Relaxed structures: Ta2NbAsP2

Films of Ta2NbAsP2 were cut with (010) or (110) faces. Each has the bulk's composition, and bare surfaces. Indices refer to the conventional cell of the ordered crystal (Amm2). On the hexagonal axes of the simpler crystal in which P and As aren't told apart, (010) is of the type {10-10} and (110) is of the type {10-12}. The in-plane lattice was held at the bulk's, and all atoms relaxed.

Ta2NbAsP2 (Amm2), relaxed in PBEsol:
{"group": "Amm2", "cell": {"a": 3.357, "b": 9.963, "c": 5.749}, "sites": [["As", "2b", 0.5, 0, 0.0002], ["Nb", "2a", 0, 0, 0.6562], ["P", "4e", 0.5, 0.1669, 0.4998], ["Ta", "4d", 0, 0.1721, 0.172]]}

The (010) surface of Ta2NbAsP2 (Amm2), 10.0 Å film, relaxed in r2SCAN:
12
Lattice="3.3565 0 0 0 5.813 0 0 0 21.4126" pbc="T T F"
P 1.678 5.75 6.275
Ta 0 1.605 6.872
As 1.678 3.027 8.169
Nb 0 5.031 8.174
P 1.678 0.064 9.899
Ta 0 1.963 9.917
P 1.678 2.971 11.514
Ta 0 4.869 11.496
As 1.678 0.12 13.244
Nb 0 2.125 13.239
Ta 0 4.512 14.54
P 1.678 2.843 15.138

The (010) surface of Ta2NbAsP2 (Amm2), 10.0 Å film, relaxed in PBEsol:
12
Lattice="3.3568 0 0 0 5.7487 0 0 0 21.4126" pbc="T T F"
P 1.678 5.737 6.476
Ta 0 1.706 6.794
As 1.678 2.953 8.231
Nb 0 4.932 8.206
P 1.678 0.021 9.897
Ta 0 1.898 9.931
P 1.678 2.895 11.515
Ta 0 4.772 11.482
As 1.678 0.079 13.182
Nb 0 2.057 13.207
Ta 0 4.58 14.619
P 1.678 2.862 14.937

The (110) surface of Ta2NbAsP2 (Amm2), 9.5 Å film, relaxed in r2SCAN:
36
Lattice="10.6224 0 0 0 5.813 0 0 0 22.0469" pbc="T T F"
P 4.023 3.722 6.128
Ta 7.234 1.722 6.773
As 0.776 5.789 6.911
Nb 5.811 5.157 7.127
P 9.514 2.779 7.535
Ta 4.403 1.798 7.64
Ta 2.784 4.791 8.054
P 8.09 5.704 8.055
Nb 0.997 1.901 8.63
As 6.412 2.963 8.705
Ta 10.115 4.734 9.105
P 4.826 5.776 9.253
P 3.191 2.858 9.647
Ta 8.579 1.814 9.664
As 1.619 5.752 10.213
Nb 6.97 4.892 10.268
Ta 5.285 1.864 10.779
P 10.613 2.832 10.765
Ta 3.815 4.771 11.268
P 9.11 5.739 11.282
Nb 2.13 1.986 11.779
As 7.481 2.846 11.834
Ta 0.521 4.721 12.383
P 5.909 5.764 12.399
P 4.274 2.87 12.794
Ta 9.607 1.828 12.941
As 2.688 0.056 13.342
Nb 8.103 4.807 13.417
Ta 6.316 1.885 13.993
P 1.01 2.797 13.992
Ta 4.696 4.704 14.406
P 10.208 5.685 14.512
Nb 3.289 2.251 14.92
As 8.324 2.883 15.136
Ta 1.866 4.629 15.274
P 5.077 0.815 15.919

The (110) surface of Ta2NbAsP2 (Amm2), 9.5 Å film, relaxed in PBEsol:
36
Lattice="10.5131 0 0 0 5.7487 0 0 0 22.0469" pbc="T T F"
P 3.926 3.688 6.113
Ta 7.129 1.717 6.769
As 0.71 5.726 6.926
Nb 5.724 5.06 7.136
P 9.39 2.74 7.522
Ta 4.307 1.797 7.641
P 7.994 5.622 8.032
Ta 2.725 4.728 8.069
Nb 0.99 1.893 8.64
As 6.317 2.941 8.704
Ta 9.999 4.68 9.116
P 4.753 5.711 9.242
Ta 8.475 1.789 9.655
P 3.147 2.829 9.664
As 1.596 5.698 10.222
Nb 6.891 4.845 10.259
Ta 5.228 1.846 10.774
P 10.501 2.797 10.765
Ta 3.778 4.72 11.273
P 9.018 5.672 11.281
Nb 2.115 1.971 11.788
As 7.41 2.824 11.825
Ta 0.531 4.664 12.392
P 5.859 5.704 12.383
P 4.253 2.837 12.805
Ta 9.52 1.806 12.93
As 2.689 0.066 13.343
Nb 8.016 4.767 13.407
Ta 6.281 1.854 13.978
P 1.012 2.748 14.015
Ta 4.699 4.671 14.406
P 10.129 5.614 14.524
Nb 3.282 2.186 14.911
As 8.296 2.852 15.121
Ta 1.877 4.592 15.278
P 5.08 0.814 15.934
